Pb3Si4C3Ge4 (R3m)

This crystal was derived from Sn3Si4C3Ge4 (R3m; itself made from SiGe by substitution) by replacing Sn by Pb.

The geometry is from r2SCAN+rVV10 (our DFT code, 500 eV cutoff) under symmetry constraints. Values from rVV10 (our DFT code) follow a separate relaxation.

Computing times, on virtual CPUs of a shared Intel Xeon (Granite Rapids) server
Method | k-points | One run
r2SCAN+rVV10 (our DFT code) | 11×11×11 | 2.6 min on 12 CPUs
r2SCAN+rVV10 (VASP) | 11×11×11 | not given
rVV10 (our DFT code) | 11×11×11 | 3.2 min on 6 CPUs
r2SCAN (our DFT code) | 11×11×11 | 3.2 min on 4 CPUs
One run is the wall time to compute the 14-atom cell from scratch, at fixed geometry with those k-points, plus any analysis of its bands, orbitals and charges, which differs between methods.

A machine-learned potential finds that this structure, once disturbed, distorts and gains at least 39 meV per atom. The density of states is a broadened average over interpolated bands, and can be 20% or more from the value at the Fermi level itself. The formation energy's elemental references include diamond-cubic C.

Method | Formation energy (eV/atom) | Volume per atom (Å³) | Density of states within 0.4 eV of E_F (states/eV per atom)
r2SCAN+rVV10 | 0.497 | 19.07 | 0.26
rVV10 | 0.489 | 20.05 | 0.31

It has no band gap in r2SCAN+rVV10, and the states at the Fermi level are mainly Ge p, Pb p and C p.

In r2SCAN+rVV10 it is unstable against its elements.

The crystal is trigonal (R3m). Its primitive cell in extended XYZ format, in Å:
14
Lattice="-3.3407 0 0 1.6703 -2.8931 0 1.6703 0.9644 27.6272" pbc="T T T"
C 0 0 26.771
C 0 0 13.953
C -1.67 -0.964 11.58
Si 0 -1.929 27.328
Si 0 0 24.86
Si 0 0 12.092
Si 0 -1.929 3.387
Ge 1.67 -0.964 23.562
Ge 0 -1.929 17.792
Ge 0 -1.929 5.814
Ge 0 0 2.09
Pb 1.67 -0.964 20.66
Pb 0 -1.929 15.032
Pb -1.67 -0.964 9.191